Relaxed structures from a DFT study of Al on C's site in SiC (F-43m)

They can include metastable forms and reference structures, such as a clean host or a free molecule. Learned potentials proposed many of the starting structures, and made any amorphous part.

A periodic cell (36 C and 36 Si atoms), relaxed in r2SCAN:
72
Lattice="0 -4.3567 8.7134 8.7134 0 4.3567 -4.3567 8.7134 0" pbc="T T T"
Si 0 0 0
C 1.089 1.089 1.089
C -1.089 3.268 1.089
Si 2.178 0 2.178
Si 0 2.178 2.178
Si -2.178 4.357 2.178
Si 2.178 4.357 2.178
Si 0 6.535 2.178
C 1.089 -1.089 3.268
C -1.089 1.089 3.268
C 3.267 1.089 3.268
C 1.089 3.267 3.268
C -1.089 5.446 3.268
C 3.268 5.446 3.268
C 1.089 7.624 3.268
Si 0 0 4.357
Si 4.357 0 4.357
Si -2.178 2.178 4.357
Si 2.178 2.178 4.357
Si 6.535 2.178 4.357
Si 0 4.357 4.357
Si 4.357 4.357 4.357
Si -2.178 6.535 4.357
Si 2.178 6.535 4.357
C 3.267 -1.089 5.446
C 1.089 1.089 5.446
C 5.446 1.089 5.446
C -1.089 3.267 5.446
C 3.268 3.267 5.446
C -3.268 5.446 5.446
C 1.089 5.446 5.446
C 5.446 5.446 5.446
C 3.268 7.624 5.446
Si 0 -2.178 6.535
Si 4.357 -2.178 6.535
Si 2.178 0 6.535
Si 6.535 0 6.535
Si 0 2.178 6.535
Si 4.357 2.178 6.535
Si -2.178 4.357 6.535
Si 2.178 4.357 6.535
Si 4.357 6.535 6.535
C 1.089 -1.089 7.624
C 5.446 -1.089 7.624
C -1.089 1.089 7.624
C 3.267 1.089 7.624
C -3.268 3.267 7.624
C 1.089 3.268 7.624
C 5.446 3.267 7.624
C -1.089 5.446 7.624
C 3.268 5.446 7.624
Si 2.178 -2.178 8.713
Si 6.535 -2.178 8.713
Si 0 0 8.713
Si 4.357 0 8.713
Si -2.178 2.178 8.713
Si 2.178 2.178 8.713
Si 0 4.357 8.713
Si 4.357 4.357 8.713
C 5.446 -3.268 9.803
C 3.267 -1.089 9.803
C 7.624 -1.089 9.803
C 1.089 1.089 9.803
C 5.446 1.089 9.803
C -1.089 3.267 9.803
C 3.267 3.268 9.803
Si 4.357 -2.178 10.892
Si 6.535 0 10.892
Si 4.357 2.178 10.892
Si 2.178 4.357 10.892
C 7.624 -3.268 11.981
C 5.446 -1.089 11.981

A periodic cell (1 Al, 35 C and 36 Si atoms, charge -1), relaxed in r2SCAN:
72
Lattice="0 -4.3567 8.7134 8.7134 0 4.3567 -4.3567 8.7134 0" pbc="T T T"
Al 1.093 1.089 1.093
C -1.161 3.349 1.084
Si -2.215 4.399 2.184
Si 0.031 6.489 2.178
Si -0.162 2.361 2.344
Si 2.351 -0.174 2.354
C 1.083 -1.161 3.349
C -1.147 1.094 3.339
C 3.347 1.094 3.339
C 1.1 3.347 3.334
C -1.092 5.443 3.284
C 3.265 5.44 3.264
C 1.092 7.608 3.265
Si 2.189 2.196 4.348
Si -0.001 0.006 4.36
Si 4.403 0.001 4.389
Si 6.536 2.189 4.356
Si -0.002 4.38 4.396
Si 4.356 4.367 4.356
Si -2.178 6.503 4.404
Si 2.161 6.499 4.356
C 3.283 -1.087 5.449
C 1.094 1.119 5.415
C 3.279 3.276 5.45
C 5.48 1.097 5.47
C -1.094 3.271 5.453
C -3.274 5.42 5.479
C 1.092 5.444 5.452
C 5.419 5.475 5.451
C 3.196 7.56 5.452
Si -0.009 -2.177 6.533
Si 2.184 0.04 6.491
Si 6.551 0.007 6.547
Si -0.002 2.183 6.526
Si 4.37 2.191 6.536
Si 2.18 4.357 6.538
Si 0.034 6.536 6.518
Si 4.341 6.544 6.545
Si -2.184 4.345 6.55
C 1.083 -1.014 7.54
C 5.453 -1.084 7.62
C -1.09 1.092 7.614
C 3.279 1.098 7.609
C -3.274 3.19 7.563
C 1.091 3.259 7.617
C 5.439 3.282 7.635
C -1.032 5.439 7.555
C 3.259 5.443 7.635
Si 2.341 -2.001 8.541
Si 6.526 -2.175 8.711
Si 0 0.005 8.703
Si 4.394 0.028 8.702
Si -2.184 2.175 8.711
Si 2.179 2.167 8.702
Si 6.513 2.187 8.746
Si -0.012 4.348 8.699
Si 4.346 4.357 8.726
C 5.413 -3.271 9.775
C 7.615 -1.089 9.8
C 3.345 -1.023 9.801
C 1.115 1.058 9.796
C 5.444 1.094 9.798
C -1.02 3.187 9.797
C 3.252 3.256 9.794
Si 4.36 -2.175 10.887
Si 2.193 -0.01 10.887
Si 6.532 0.006 10.888
Si 4.346 2.144 10.867
Si 2.135 4.353 10.853
C 7.542 -3.264 11.905
C 5.445 -1.08 11.981
Si 4.183 4.195 12.902

A periodic cell (1 Al, 35 C and 36 Si atoms, charge +1, atomic moments summing to 1 μB), relaxed in r2SCAN:
72
Lattice="0 -4.3567 8.7134 8.7134 0 4.3567 -4.3567 8.7134 0" pbc="T T T"
Al 1.094 1.126 1.1
C -1.156 3.335 1.087
Si -2.222 4.397 2.188
Si 0.037 6.488 2.18
Si 2.4 -0.213 2.377
Si -0.228 2.349 2.382
C 1.079 -1.126 3.312
C 3.318 1.102 3.307
C 1.094 3.317 3.313
C -1.093 5.447 3.277
C 3.263 5.44 3.263
C 1.092 7.616 3.263
C -1.172 1.086 3.356
Si 2.159 6.498 4.345
Si -0.011 0.012 4.375
Si 4.4 -0.001 4.388
Si 2.178 2.192 4.363
Si 6.521 2.194 4.364
Si -0.006 4.376 4.389
Si 4.353 4.36 4.355
Si -2.173 6.508 4.398
C 3.281 -1.084 5.444
C 1.088 1.109 5.428
C 3.275 3.271 5.445
C 1.108 5.443 5.438
C 5.421 5.469 5.445
C 5.463 1.1 5.463
C -1.094 3.269 5.453
C -3.274 5.433 5.464
C 3.215 7.587 5.458
Si 0 -2.173 6.525
Si 2.188 0.037 6.501
Si -0.002 2.182 6.533
Si 4.361 2.192 6.538
Si -2.174 4.356 6.531
Si 2.186 4.354 6.535
Si 0.051 6.54 6.501
Si 4.343 6.531 6.54
Si 6.527 0.012 6.553
C -1.007 5.432 7.539
C 5.45 -1.085 7.622
C 1.088 -1.042 7.569
C -1.088 1.088 7.62
C 3.277 1.095 7.615
C -3.266 3.226 7.589
C 1.097 3.258 7.616
C 5.434 3.281 7.636
C 3.262 5.448 7.629
Si 2.404 -2.014 8.501
Si 6.535 -2.172 8.709
Si 0.001 0.005 8.711
Si 4.389 0.03 8.703
Si -2.182 2.161 8.712
Si 2.182 2.171 8.702
Si 0.016 4.352 8.691
Si 4.345 4.36 8.72
Si 6.493 2.193 8.76
C 5.43 -3.265 9.782
C 7.618 -1.09 9.805
C 3.331 -1.041 9.804
C 1.108 1.065 9.795
C 5.435 1.093 9.821
C -1.034 3.211 9.787
C 3.257 3.263 9.799
Si 4.375 -2.17 10.883
Si 2.184 -0.008 10.885
Si 6.534 0.002 10.895
Si 4.337 2.147 10.868
Si 2.142 4.351 10.853
C 7.572 -3.253 11.937
C 5.444 -1.084 11.982
Si 4.144 4.16 12.874

A periodic cell (1 Al, 35 C and 36 Si atoms, charge +3, atomic moments summing to 0.9 μB), relaxed in r2SCAN:
72
Lattice="0 -4.3567 8.7134 8.7134 0 4.3567 -4.3567 8.7134 0" pbc="T T T"
C -1.169 3.308 1.056
Al 1.898 1.89 1.894
Si -2.231 4.379 2.179
Si 0.026 6.487 2.175
Si 2.276 -0.307 2.278
Si -0.308 2.26 2.26
C 3.253 1.086 3.248
C 1.102 3.238 3.233
C 1.056 -1.172 3.312
C -1.171 1.055 3.308
C -1.092 5.423 3.26
C 3.27 5.447 3.271
C 1.088 7.614 3.256
Si 6.505 2.172 4.347
Si 2.174 6.528 4.344
Si -0.018 -0.016 4.356
Si 4.368 -0.027 4.36
Si 2.175 2.172 4.444
Si -0.02 4.349 4.359
Si 4.349 4.348 4.354
Si -2.183 6.481 4.388
C 3.262 -1.101 5.428
C 1.068 1.086 5.427
C 5.431 1.081 5.436
C -1.097 3.243 5.431
C 3.27 3.261 5.447
C 1.112 5.43 5.413
C 5.416 5.448 5.436
C -3.279 5.412 5.454
C 3.273 7.639 5.463
Si -0.018 -2.185 6.495
Si 2.177 0.018 6.491
Si 6.497 -0.012 6.534
Si -0.016 2.167 6.533
Si 4.354 2.168 6.538
Si -2.18 4.331 6.51
Si 2.172 4.345 6.534
Si 0.03 6.524 6.487
Si 4.333 6.504 6.536
C 1.055 -1.055 7.541
C -1.043 5.406 7.546
C 5.428 -1.111 7.614
C -1.102 1.071 7.608
C 3.256 1.072 7.614
C -3.253 3.272 7.642
C 1.082 3.251 7.609
C 5.431 3.259 7.622
C 3.251 5.427 7.616
Si 2.264 -2.099 8.404
Si 6.534 -2.191 8.691
Si -0.014 -0.005 8.692
Si 4.357 -0.001 8.687
Si -2.184 2.139 8.704
Si 2.176 2.173 8.694
Si 6.483 2.172 8.741
Si 0.009 4.333 8.698
Si 4.341 4.343 8.708
C 5.456 -3.29 9.786
C 3.247 -1.127 9.805
C 7.603 -1.103 9.784
C 1.092 1.067 9.777
C 5.413 1.075 9.823
C -1.045 3.185 9.771
C 3.26 3.253 9.798
Si 4.453 -2.195 10.877
Si 6.53 -0.011 10.88
Si 2.182 0.082 10.877
Si 4.34 2.172 10.883
Si 2.179 4.332 10.877
C 7.627 -3.253 11.985
C 5.436 -1.094 11.974
Si 4.276 4.286 12.994

A periodic cell (1 Al, 35 C and 36 Si atoms, atomic moments summing to 0.5 μB), relaxed in r2SCAN:
72
Lattice="0 -4.3567 8.7134 8.7134 0 4.3567 -4.3567 8.7134 0" pbc="T T T"
Al 1.122 1.1 1.115
C -1.167 3.343 1.077
Si -2.223 4.399 2.183
Si 0.034 6.485 2.176
Si -0.226 2.339 2.345
Si 2.368 -0.187 2.37
C 1.083 -1.162 3.347
C -1.165 1.084 3.349
C 3.35 1.089 3.34
C 1.094 3.307 3.299
C -1.091 5.437 3.278
C 3.261 5.436 3.259
C 1.096 7.609 3.263
Si 2.188 2.184 4.348
Si 2.165 6.502 4.345
Si -0.004 0.002 4.364
Si 4.405 -0.003 4.39
Si 6.516 2.194 4.354
Si -0.004 4.367 4.379
Si 4.351 4.362 4.354
Si -2.176 6.499 4.401
C 3.284 -1.092 5.445
C 1.09 1.114 5.414
C -1.097 3.265 5.448
C 3.274 3.271 5.443
C 1.108 5.439 5.433
C 5.415 5.471 5.447
C 5.474 1.096 5.469
C -3.277 5.42 5.472
C 3.221 7.593 5.453
Si -0.011 -2.171 6.516
Si 2.184 0.04 6.485
Si -0.003 2.179 6.525
Si 4.364 2.188 6.534
Si -2.18 4.348 6.534
Si 2.183 4.352 6.533
Si 0.042 6.532 6.502
Si 4.348 6.54 6.547
Si 6.534 0.01 6.551
C 1.078 -1.019 7.535
C -1.018 5.429 7.537
C 5.447 -1.089 7.617
C -1.097 1.092 7.613
C 3.275 1.092 7.608
C -3.275 3.227 7.591
C 1.091 3.256 7.612
C 5.433 3.279 7.633
C 3.257 5.445 7.628
Si 2.345 -2.021 8.483
Si 6.525 -2.176 8.706
Si -0.004 0.006 8.699
Si 4.378 0.018 8.7
Si -2.182 2.171 8.719
Si 2.177 2.165 8.699
Si -0.004 4.342 8.695
Si 4.343 4.358 8.72
Si 6.496 2.187 8.752
C 5.415 -3.271 9.773
C 3.317 -1.056 9.792
C 7.608 -1.088 9.796
C 1.112 1.055 9.79
C 5.427 1.092 9.813
C -1.019 3.187 9.797
C 3.25 3.259 9.794
Si 2.13 4.351 10.845
Si 4.358 -2.184 10.884
Si 2.184 -0.017 10.875
Si 6.526 0.002 10.89
Si 4.335 2.151 10.87
C 7.544 -3.251 11.908
C 5.435 -1.082 11.975
Si 4.147 4.213 12.874

A periodic cell (1 Al, 35 C and 36 Si atoms, charge +2, atomic moments summing to 0.5 μB), relaxed in r2SCAN:
72
Lattice="0 -4.3567 8.7134 8.7134 0 4.3567 -4.3567 8.7134 0" pbc="T T T"
C -1.184 3.315 1.061
Al 1.812 1.825 1.81
Si -0.329 2.189 2.234
Si -2.229 4.378 2.178
Si 0.036 6.481 2.175
Si 2.297 -0.318 2.279
C 3.242 1.088 3.235
C 1.099 3.238 3.229
C 1.06 -1.171 3.311
C -1.21 1.05 3.344
C -1.093 5.426 3.26
C 3.271 5.453 3.272
C 1.091 7.617 3.258
Si 6.502 2.182 4.345
Si -0.011 4.341 4.344
Si 2.192 6.542 4.346
Si -0.027 -0.014 4.356
Si 4.364 -0.022 4.355
Si 8.689 0.027 4.36
Si 2.166 2.174 4.417
Si 4.348 4.352 4.353
Si -2.181 6.482 4.39
C 3.266 -1.099 5.425
C 1.07 1.085 5.422
C 5.43 1.082 5.435
C -1.094 3.244 5.429
C 3.267 3.258 5.439
C 1.126 5.436 5.4
C 5.413 5.452 5.439
C -3.278 5.413 5.457
C 3.278 7.654 5.469
Si -0.016 -2.181 6.504
Si 2.177 0.015 6.495
Si 6.493 -0.015 6.545
Si -0.013 2.166 6.529
Si 4.351 2.171 6.535
Si -2.17 4.33 6.514
Si 2.174 4.346 6.526
Si 0.039 6.52 6.478
Si 4.33 6.512 6.536
C 1.067 -1.06 7.54
C -1.002 5.397 7.511
C 5.422 -1.111 7.618
C -1.099 1.069 7.608
C 3.259 1.074 7.612
C 1.091 3.246 7.607
C 5.425 3.263 7.624
C 3.248 5.43 7.616
C -3.253 3.295 7.664
Si 2.279 -2.152 8.398
Si 6.528 -2.189 8.694
Si -0.011 -0.018 8.696
Si 4.347 -0.002 8.699
Si -2.182 2.142 8.704
Si 2.181 2.17 8.698
Si 6.476 2.173 8.747
Si 0.015 4.331 8.691
Si 4.339 4.347 8.71
C 5.452 -3.289 9.79
C 3.253 -1.119 9.804
C 7.601 -1.105 9.787
C 1.099 1.06 9.779
C 5.402 1.087 9.837
C -1.03 3.174 9.771
C 3.259 3.26 9.804
Si 4.427 -2.191 10.869
Si 6.524 -0.008 10.88
Si 2.185 0.06 10.878
Si 4.342 2.19 10.904
Si 2.185 4.342 10.889
C 7.627 -3.243 11.991
C 5.427 -1.094 11.969

A periodic cell (1 Al, 35 C and 36 Si atoms, charge +2, atomic moments summing to 1.6 μB), relaxed in r2SCAN:
72
Lattice="0 -4.3567 8.7134 8.7134 0 4.3567 -4.3567 8.7134 0" pbc="T T T"
Al 1.097 1.09 1.096
C -1.135 3.318 1.079
Si -2.221 4.397 2.189
Si 0.034 6.491 2.181
Si 2.394 -0.215 2.394
Si -0.212 2.396 2.387
C 1.078 -1.132 3.317
C -1.129 1.088 3.315
C 3.316 1.101 3.311
C 1.103 3.314 3.306
C -1.091 5.444 3.278
C 3.265 5.44 3.263
C 1.091 7.614 3.265
Si 2.155 6.495 4.348
Si 0 0.008 4.379
Si 4.401 -0.002 4.39
Si 2.185 2.19 4.372
Si 6.517 2.185 4.356
Si -0.007 4.381 4.396
Si 4.353 4.357 4.354
Si -2.175 6.501 4.402
C 3.278 -1.087 5.447
C 1.087 1.111 5.431
C 3.273 3.273 5.447
C 1.099 5.441 5.449
C 5.426 5.461 5.444
C 5.463 1.099 5.462
C -1.093 3.271 5.453
C -3.276 5.43 5.464
C 3.222 7.587 5.456
Si -0.006 -2.177 6.517
Si 2.19 0.045 6.496
Si 6.528 0.01 6.54
Si -0.003 2.184 6.538
Si 4.361 2.192 6.536
Si -2.186 4.352 6.529
Si 2.186 4.353 6.541
Si 0.043 6.545 6.51
Si 4.347 6.524 6.539
C 5.452 -1.083 7.622
C 1.079 -1.042 7.573
C -1.091 1.091 7.62
C 3.275 1.094 7.616
C -3.265 3.221 7.586
C 1.09 3.264 7.619
C 5.441 3.276 7.632
C -1.05 5.437 7.579
C 3.264 5.446 7.628
Si 2.387 -1.964 8.497
Si 6.537 -2.174 8.708
Si 0 0.02 8.707
Si 4.392 0.032 8.699
Si -2.184 2.158 8.713
Si 2.179 2.176 8.702
Si 0.014 4.353 8.704
Si 4.344 4.358 8.718
Si 6.501 2.196 8.753
C 5.432 -3.265 9.782
C 7.62 -1.087 9.8
C 3.315 -1.05 9.81
C 1.105 1.071 9.794
C 5.446 1.088 9.81
C -1.046 3.219 9.79
C 3.259 3.26 9.798
Si 2.141 4.348 10.85
Si 4.38 -2.178 10.887
Si 2.184 0.008 10.885
Si 6.537 -0.001 10.895
Si 4.34 2.143 10.86
C 7.573 -3.257 11.934
C 5.444 -1.085 11.98
Si 4.144 4.153 12.861

A periodic cell (1 Al, 35 C and 36 Si atoms, charge +5), relaxed in r2SCAN:
72
Lattice="0 -4.3567 8.7134 8.7134 0 4.3567 -4.3567 8.7134 0" pbc="T T T"
C -1.092 3.272 1.08
Si -2.21 4.366 2.212
Si 2.162 4.395 2.195
Si 0.017 6.513 2.219
Si -0.156 2.336 2.334
Si 2.327 -0.141 2.509
C 1.047 -1.102 3.313
C -1.092 1.082 3.277
C 3.285 1.132 3.32
C 1.101 3.276 3.271
C -1.106 5.457 3.277
C 3.253 5.459 3.288
C 1.074 7.638 3.277
Si 4.027 8.564 4.207
Si -0.019 0.018 4.402
Si 4.389 0.009 4.408
Si 2.169 2.208 4.399
Si 6.492 2.201 4.373
Si 4.332 4.349 4.367
Si -0.018 4.376 4.372
Si -2.18 6.519 4.398
Si 2.128 6.504 4.36
C 1.069 1.118 5.45
C -1.092 3.269 5.445
C -3.299 5.458 5.445
C 3.255 -1.077 5.46
C 5.442 1.11 5.471
C 3.256 3.282 5.461
C 1.072 5.441 5.462
C 5.422 5.433 5.464
C 3.219 7.607 5.485
Si -2.197 4.364 6.411
Si -0.019 -2.16 6.524
Si 4.385 -2.129 6.516
Si 2.181 0.065 6.509
Si -0.008 2.192 6.549
Si 4.344 2.2 6.548
Si 2.185 4.366 6.543
Si 6.503 0.02 6.555
Si 4.341 6.519 6.552
C 5.433 -1.076 7.645
C 1.051 -1.04 7.605
C -1.094 1.091 7.626
C 3.261 1.103 7.635
C 1.092 3.271 7.624
C 5.432 3.277 7.64
C -1.118 5.453 7.649
C 3.252 5.46 7.632
C -3.275 3.295 7.654
Si 2.336 -1.839 8.556
Si 6.544 -2.154 8.719
Si -0.011 0.032 8.73
Si 4.38 0.055 8.712
Si -2.194 2.047 8.726
Si 2.177 2.186 8.718
Si 6.507 2.202 8.729
Si 0.128 4.371 8.717
Si 4.328 4.365 8.707
Al -2.36 4.543 8.898
C 5.445 -3.235 9.812
C 7.612 -1.074 9.816
C 3.284 -1.035 9.846
C 1.074 1.11 9.807
C 5.449 1.112 9.835
C -1.118 3.295 9.804
C 3.254 3.282 9.814
Si 4.369 -2.158 10.91
Si 6.524 -0.004 10.906
Si 4.304 2.155 10.865
Si 2.141 4.358 10.869
C 7.576 -3.225 11.968
C 5.43 -1.074 11.995

A periodic cell (1 Al, 35 C and 36 Si atoms, charge +4, atomic moments summing to 0.4 μB), relaxed in r2SCAN:
72
Lattice="0 -4.3567 8.7134 8.7134 0 4.3567 -4.3567 8.7134 0" pbc="T T T"
C -1.145 3.284 1.065
Al 1.932 1.97 1.937
Si -2.231 4.37 2.18
Si 0.021 6.489 2.173
Si 2.318 -0.327 2.311
Si -0.31 2.26 2.313
C 3.22 1.087 3.218
C 1.096 3.256 3.249
C 1.08 7.615 3.249
C 1.048 -1.141 3.281
C -1.181 1.045 3.318
C -1.098 5.428 3.254
C 3.272 5.45 3.27
Si 2.167 6.523 4.339
Si -0.027 -0.015 4.366
Si 4.372 -0.039 4.367
Si 6.51 2.166 4.35
Si 4.348 4.342 4.351
Si -0.029 4.361 4.368
Si -2.183 6.481 4.385
Si 2.161 2.178 4.465
C 3.256 -1.102 5.427
C 1.061 1.076 5.439
C 5.422 1.082 5.428
C -1.099 3.243 5.431
C 3.269 3.26 5.446
C -3.284 5.418 5.444
C 1.111 5.431 5.411
C 5.42 5.44 5.431
C 3.264 7.632 5.457
Si -0.016 -2.193 6.501
Si 2.177 0.012 6.504
Si 6.492 -0.016 6.531
Si -0.02 2.167 6.539
Si 4.35 2.17 6.537
Si -2.181 4.333 6.502
Si 2.173 4.347 6.533
Si 0.038 6.524 6.482
Si 4.33 6.497 6.522
C -1.032 5.398 7.537
C 1.062 -1.086 7.575
C 5.426 -1.111 7.614
C -1.098 1.065 7.615
C 3.256 1.072 7.613
C -3.253 3.267 7.629
C 1.084 3.251 7.606
C 5.43 3.255 7.622
C 3.253 5.431 7.611
Si 2.323 -2.101 8.405
Si 6.54 -2.189 8.689
Si -0.012 -0.011 8.7
Si 4.365 0.012 8.681
Si -2.191 2.13 8.695
Si 2.176 2.177 8.688
Si 6.476 2.172 8.746
Si 0.021 4.338 8.688
Si 4.338 4.344 8.7
C 5.457 -3.287 9.78
C 3.251 -1.112 9.806
C 7.609 -1.107 9.791
C 1.083 1.079 9.774
C 5.415 1.07 9.826
C -1.068 3.213 9.758
C 3.26 3.252 9.792
Si 4.468 -2.187 10.87
Si 6.535 -0.014 10.883
Si 2.178 0.11 10.881
Si 4.338 2.167 10.872
Si 2.175 4.328 10.865
C 7.622 -3.261 11.982
C 5.442 -1.098 11.979
Si 4.239 4.239 12.951

A periodic cell (1 Al, 71 C and 72 Si atoms, charge -1), relaxed in r2SCAN:
144
Lattice="-8.7134 -6.535 6.535 -8.7134 -6.535 -6.535 8.7134 -6.535 6.535" pbc="T T T"
Si -6.366 -6.705 -4.19
C -7.63 -7.696 -3.195
C -5.374 -5.44 -3.195
Si -8.719 -10.893 -2.171
Si -10.886 -8.708 -2.183
Si -6.538 -8.749 -2.142
Si -4.324 -6.537 -2.143
C -9.814 -11.978 -1.087
C -5.439 -11.979 -1.086
C -11.976 -9.792 -1.1
C -7.626 -9.829 -1.062
C -3.271 -9.797 -1.093
C -9.802 -7.625 -1.085
C -5.445 -7.63 -1.08
C -3.248 -5.445 -1.064
Si -8.721 -13.056 0.009
Si -10.904 -10.887 -0.004
Si -6.532 -10.9 0.01
Si -2.182 -10.886 -0.004
Si -8.718 -8.72 0.003
Si -4.355 -8.709 0.003
Si -6.542 -6.538 -0.003
Si -2.168 -6.529 0.009
Si -4.371 -4.366 0.001
Si -2.216 -2.216 -0.006
C -9.813 -14.152 1.087
C -5.44 -14.152 1.087
C -11.99 -11.979 1.086
C -7.626 -11.979 1.087
C -3.263 -11.979 1.088
Al 1.086 -11.979 1.087
C -9.813 -9.806 1.086
C -5.439 -9.805 1.088
C -1.165 -9.723 1.083
C -7.626 -7.631 1.087
C -3.291 -7.594 1.089
C 1.088 -7.624 1.087
C -5.468 -5.443 1.087
C -1.071 -5.443 1.087
C -3.292 -3.293 1.085
C 1.087 -3.264 1.088
C -1.166 -1.164 1.092
Si -8.719 -15.237 2.172
Si -10.903 -13.07 2.178
Si -6.532 -13.056 2.165
Si -2.181 -13.071 2.18
Si -13.071 -10.887 2.179
Si -8.72 -10.901 2.165
Si -4.35 -10.887 2.179
Si -10.898 -8.711 2.172
Si -6.534 -8.72 2.172
Si -2.216 -8.671 2.18
Si 2.179 -8.706 2.179
Si -8.711 -6.54 2.177
Si -4.372 -6.521 2.173
Si 0.003 -6.534 2.182
Si -2.168 -4.357 2.165
Si 2.171 -4.354 2.182
Si -0.004 -2.181 2.179
Si -0.173 -10.717 2.345
C -7.626 -14.128 3.236
C -7.626 -9.829 3.236
C -3.248 -5.442 3.238
C -11.976 -14.166 3.273
C -3.271 -14.16 3.268
C -9.813 -11.979 3.26
C -5.439 -11.978 3.261
C -1.164 -11.982 3.341
C -11.982 -9.798 3.268
C -3.276 -9.791 3.274
C 1.092 -9.726 3.339
C -9.808 -7.631 3.255
C -5.449 -7.625 3.259
C -1.094 -7.61 3.274
C 3.264 -7.615 3.269
C 1.086 -5.444 3.275
C -1.09 -3.271 3.269
C 3.268 -3.277 3.274
Si -6.538 -15.208 4.316
Si -8.719 -13.063 4.345
Si -6.534 -10.894 4.346
Si -8.715 -8.75 4.316
Si -4.325 -4.35 4.316
Si -10.886 -15.249 4.357
Si -4.354 -13.063 4.356
Si -0.003 -13.07 4.359
Si -10.898 -10.894 4.356
Si -2.215 -10.885 4.393
Si 2.178 -10.887 4.358
Si -4.367 -8.709 4.358
Si -0.001 -8.673 4.392
Si 4.347 -8.714 4.352
Si -6.536 -6.536 4.351
Si -2.185 -6.528 4.354
Si 2.179 -6.528 4.364
Si 4.359 -4.359 4.354
C -7.63 -16.262 5.369
C -9.803 -14.15 5.441
C -5.445 -14.146 5.436
C -7.626 -11.979 5.435
C 1.087 -11.978 5.441
C -9.808 -9.812 5.436
C -5.45 -9.807 5.442
C 3.264 -9.798 5.45
C -7.623 -7.697 5.37
C -3.269 -7.625 5.441
C 5.436 -7.631 5.436
C -5.376 -5.447 5.369
C -3.29 -11.977 5.471
C -1.094 -9.791 5.454
C 1.087 -7.593 5.473
Si -6.366 -17.252 6.364
Si -8.888 -6.706 6.364
Si -8.717 -15.241 6.53
Si -4.323 -15.207 6.529
Si -6.542 -13.069 6.526
Si -2.168 -13.056 6.536
Si -8.71 -10.888 6.527
Si -4.37 -10.893 6.545
Si 0.003 -10.883 6.531
Si -6.536 -8.717 6.53
Si -2.185 -8.713 6.537
Si 2.179 -8.702 6.537
Si -4.359 -6.536 6.53
Si 4.364 -6.535 6.531
C -5.373 -16.258 7.626
C -3.247 -14.13 7.62
C -5.468 -11.979 7.622
C -1.07 -11.979 7.622
C -3.248 -9.828 7.624
C 1.087 -9.791 7.622
C -5.374 -7.7 7.618
Si -4.37 -13.065 8.699
Si -2.168 -10.902 8.707
Si 2.17 -10.883 8.712
Si -4.324 -8.751 8.715
Si 4.358 -8.712 8.707
C -3.291 -11.98 9.773
C 1.087 -11.979 9.803
C -1.09 -9.798 9.794
C 3.268 -9.792 9.789
Si -2.215 -13.072 10.851
Si -0.004 -10.888 10.886
C -1.165 -11.976 11.905
